Relaxed structures: Ga5AlP4Sb2

Biaxial strain was applied to Ga5AlP4Sb2 in the (001) plane. Positive strain is tensile. Indices refer to the conventional cell of the ordered crystal (Pmm2). The atoms and the rest of the lattice relaxed, so that the only stress is the imposed one.

Ga5AlP4Sb2 (Pmm2), relaxed in HSE06:
{"group": "Pmm2", "cell": {"a": 4.018, "b": 12.072, "c": 5.689}, "sites": [["Al", "1b", 0, 0.5, 0.0152], ["Ga", "1c", 0.5, 0, 0.5184], ["Ga", "2g", 0, 0.1702, 0.9652], ["Ga", "2h", 0.5, 0.3489, 0.5165], ["P", "1a", 0, 0, 0.7467], ["P", "1d", 0.5, 0.5, 0.2518], ["P", "2g", 0, 0.3428, 0.7528], ["Sb", "2h", 0.5, 0.1734, 0.2493]]}

Ga5AlP4Sb2 (Pmm2), -1.5% biaxial strain in the (001) plane, relaxed in HSE06:
{"group": "Pmm2", "cell": {"a": 3.958, "b": 11.891, "c": 5.762}, "sites": [["Al", "1b", 0, 0.5, 0.0157], ["Ga", "1c", 0.5, 0, 0.5183], ["Ga", "2g", 0, 0.1702, 0.9649], ["Ga", "2h", 0.5, 0.3487, 0.5167], ["P", "1a", 0, 0, 0.7465], ["P", "1d", 0.5, 0.5, 0.2525], ["P", "2g", 0, 0.343, 0.7528], ["Sb", "2h", 0.5, 0.1733, 0.2491]]}

Ga5AlP4Sb2 (Pmm2), -1.5% biaxial strain in the (001) plane, relaxed in PBEsol:
{"group": "Pmm2", "cell": {"a": 3.943, "b": 11.853, "c": 5.734}, "sites": [["Al", "1b", 0, 0.5, 0.0164], ["Ga", "1c", 0.5, 0, 0.5182], ["Ga", "2g", 0, 0.17, 0.9639], ["Ga", "2h", 0.5, 0.3487, 0.5173], ["P", "1a", 0, 0, 0.7461], ["P", "1d", 0.5, 0.5, 0.2537], ["P", "2g", 0, 0.3426, 0.7526], ["Sb", "2h", 0.5, 0.1734, 0.2489]]}

Ga5AlP4Sb2 (Pmm2), -1.5% biaxial strain in the (001) plane, relaxed in r2SCAN:
{"group": "Pmm2", "cell": {"a": 3.954, "b": 11.884, "c": 5.749}, "sites": [["Al", "1b", 0, 0.5, 0.0159], ["Ga", "1c", 0.5, 0, 0.5185], ["Ga", "2g", 0, 0.17, 0.9646], ["Ga", "2h", 0.5, 0.3485, 0.5167], ["P", "1a", 0, 0, 0.7463], ["P", "1d", 0.5, 0.5, 0.2535], ["P", "2g", 0, 0.3427, 0.7527], ["Sb", "2h", 0.5, 0.1732, 0.2489]]}

Ga5AlP4Sb2 (Pmm2), -0.75% biaxial strain in the (001) plane, relaxed in HSE06:
{"group": "Pmm2", "cell": {"a": 3.988, "b": 11.982, "c": 5.726}, "sites": [["Al", "1b", 0, 0.5, 0.0155], ["Ga", "1c", 0.5, 0, 0.5183], ["Ga", "2g", 0, 0.1702, 0.9651], ["Ga", "2h", 0.5, 0.3488, 0.5166], ["P", "1a", 0, 0, 0.7466], ["P", "1d", 0.5, 0.5, 0.2522], ["P", "2g", 0, 0.3429, 0.7528], ["Sb", "2h", 0.5, 0.1733, 0.2492]]}

Ga5AlP4Sb2 (Pmm2), -0.75% biaxial strain in the (001) plane, relaxed in PBEsol:
{"group": "Pmm2", "cell": {"a": 3.973, "b": 11.943, "c": 5.696}, "sites": [["Al", "1b", 0, 0.5, 0.0161], ["Ga", "1c", 0.5, 0, 0.5183], ["Ga", "2g", 0, 0.17, 0.9641], ["Ga", "2h", 0.5, 0.3488, 0.5172], ["P", "1a", 0, 0, 0.7462], ["P", "1d", 0.5, 0.5, 0.2533], ["P", "2g", 0, 0.3425, 0.7527], ["Sb", "2h", 0.5, 0.1735, 0.2491]]}

Ga5AlP4Sb2 (Pmm2), -0.75% biaxial strain in the (001) plane, relaxed in r2SCAN:
{"group": "Pmm2", "cell": {"a": 3.984, "b": 11.974, "c": 5.712}, "sites": [["Al", "1b", 0, 0.5, 0.0157], ["Ga", "1c", 0.5, 0, 0.5185], ["Ga", "2g", 0, 0.17, 0.9647], ["Ga", "2h", 0.5, 0.3486, 0.5166], ["P", "1a", 0, 0, 0.7464], ["P", "1d", 0.5, 0.5, 0.2531], ["P", "2g", 0, 0.3426, 0.7528], ["Sb", "2h", 0.5, 0.1732, 0.249]]}

Ga5AlP4Sb2 (Pmm2), +0.75% biaxial strain in the (001) plane, relaxed in HSE06:
{"group": "Pmm2", "cell": {"a": 4.048, "b": 12.163, "c": 5.652}, "sites": [["Al", "1b", 0, 0.5, 0.0149], ["Ga", "1c", 0.5, 0, 0.5184], ["Ga", "2g", 0, 0.1702, 0.9654], ["Ga", "2h", 0.5, 0.349, 0.5164], ["P", "1a", 0, 0, 0.7467], ["P", "1d", 0.5, 0.5, 0.2515], ["P", "2g", 0, 0.3427, 0.7529], ["Sb", "2h", 0.5, 0.1734, 0.2495]]}

Ga5AlP4Sb2 (Pmm2), +0.75% biaxial strain in the (001) plane, relaxed in PBEsol:
{"group": "Pmm2", "cell": {"a": 4.033, "b": 12.123, "c": 5.618}, "sites": [["Al", "1b", 0, 0.5, 0.0156], ["Ga", "1c", 0.5, 0, 0.5183], ["Ga", "2g", 0, 0.17, 0.9644], ["Ga", "2h", 0.5, 0.349, 0.5171], ["P", "1a", 0, 0, 0.7464], ["P", "1d", 0.5, 0.5, 0.2525], ["P", "2g", 0, 0.3423, 0.7527], ["Sb", "2h", 0.5, 0.1736, 0.2494]]}

Ga5AlP4Sb2 (Pmm2), +0.75% biaxial strain in the (001) plane, relaxed in r2SCAN:
{"group": "Pmm2", "cell": {"a": 4.044, "b": 12.155, "c": 5.638}, "sites": [["Al", "1b", 0, 0.5, 0.0152], ["Ga", "1c", 0.5, 0, 0.5185], ["Ga", "2g", 0, 0.1701, 0.9651], ["Ga", "2h", 0.5, 0.3488, 0.5164], ["P", "1a", 0, 0, 0.7466], ["P", "1d", 0.5, 0.5, 0.2524], ["P", "2g", 0, 0.3424, 0.7528], ["Sb", "2h", 0.5, 0.1733, 0.2493]]}

Ga5AlP4Sb2 (Pmm2), +1.5% biaxial strain in the (001) plane, relaxed in HSE06:
{"group": "Pmm2", "cell": {"a": 4.078, "b": 12.253, "c": 5.614}, "sites": [["Al", "1b", 0, 0.5, 0.0146], ["Ga", "1c", 0.5, 0, 0.5185], ["Ga", "2g", 0, 0.1702, 0.9657], ["Ga", "2h", 0.5, 0.3491, 0.5163], ["P", "1a", 0, 0, 0.7468], ["P", "1d", 0.5, 0.5, 0.2511], ["P", "2g", 0, 0.3426, 0.7529], ["Sb", "2h", 0.5, 0.1734, 0.2497]]}

Ga5AlP4Sb2 (Pmm2), +1.5% biaxial strain in the (001) plane, relaxed in PBEsol:
{"group": "Pmm2", "cell": {"a": 4.063, "b": 12.214, "c": 5.578}, "sites": [["Al", "1b", 0, 0.5, 0.0153], ["Ga", "1c", 0.5, 0, 0.5184], ["Ga", "2g", 0, 0.17, 0.9646], ["Ga", "2h", 0.5, 0.3491, 0.517], ["P", "1a", 0, 0, 0.7465], ["P", "1d", 0.5, 0.5, 0.252], ["P", "2g", 0, 0.3422, 0.7528], ["Sb", "2h", 0.5, 0.1736, 0.2496]]}

Ga5AlP4Sb2 (Pmm2), +1.5% biaxial strain in the (001) plane, relaxed in r2SCAN:
{"group": "Pmm2", "cell": {"a": 4.074, "b": 12.246, "c": 5.601}, "sites": [["Al", "1b", 0, 0.5, 0.0149], ["Ga", "1c", 0.5, 0, 0.5185], ["Ga", "2g", 0, 0.1701, 0.9653], ["Ga", "2h", 0.5, 0.3489, 0.5163], ["P", "1a", 0, 0, 0.7467], ["P", "1d", 0.5, 0.5, 0.252], ["P", "2g", 0, 0.3423, 0.7529], ["Sb", "2h", 0.5, 0.1734, 0.2494]]}

Ga5AlP4Sb2 (Pmm2), +1.5% biaxial strain in the (001) plane, other dimensions held, relaxed in HSE06:
{"group": "Pmm2", "cell": {"a": 4.078, "b": 12.253, "c": 5.689}, "sites": [["Al", "1b", 0, 0.5, 0.0144], ["Ga", "1c", 0.5, 0, 0.5184], ["Ga", "2g", 0, 0.1702, 0.9661], ["Ga", "2h", 0.5, 0.3489, 0.516], ["P", "1a", 0, 0, 0.7468], ["P", "1d", 0.5, 0.5, 0.2517], ["P", "2g", 0, 0.3426, 0.7528], ["Sb", "2h", 0.5, 0.1733, 0.2494]]}

Ga5AlP4Sb2 (Pmm2), +1.5% biaxial strain in the (001) plane, other dimensions held, relaxed in PBEsol:
{"group": "Pmm2", "cell": {"a": 4.063, "b": 12.214, "c": 5.657}, "sites": [["Al", "1b", 0, 0.5, 0.0152], ["Ga", "1c", 0.5, 0, 0.5184], ["Ga", "2g", 0, 0.17, 0.9651], ["Ga", "2h", 0.5, 0.3489, 0.5166], ["P", "1a", 0, 0, 0.7465], ["P", "1d", 0.5, 0.5, 0.2527], ["P", "2g", 0, 0.3422, 0.7527], ["Sb", "2h", 0.5, 0.1735, 0.2493]]}

Ga5AlP4Sb2 (Pmm2), +1.5% biaxial strain in the (001) plane, other dimensions held, relaxed in r2SCAN:
{"group": "Pmm2", "cell": {"a": 4.074, "b": 12.246, "c": 5.676}, "sites": [["Al", "1b", 0, 0.5, 0.0148], ["Ga", "1c", 0.5, 0, 0.5185], ["Ga", "2g", 0, 0.1701, 0.9658], ["Ga", "2h", 0.5, 0.3488, 0.516], ["P", "1a", 0, 0, 0.7467], ["P", "1d", 0.5, 0.5, 0.2525], ["P", "2g", 0, 0.3424, 0.7528], ["Sb", "2h", 0.5, 0.1732, 0.2492]]}
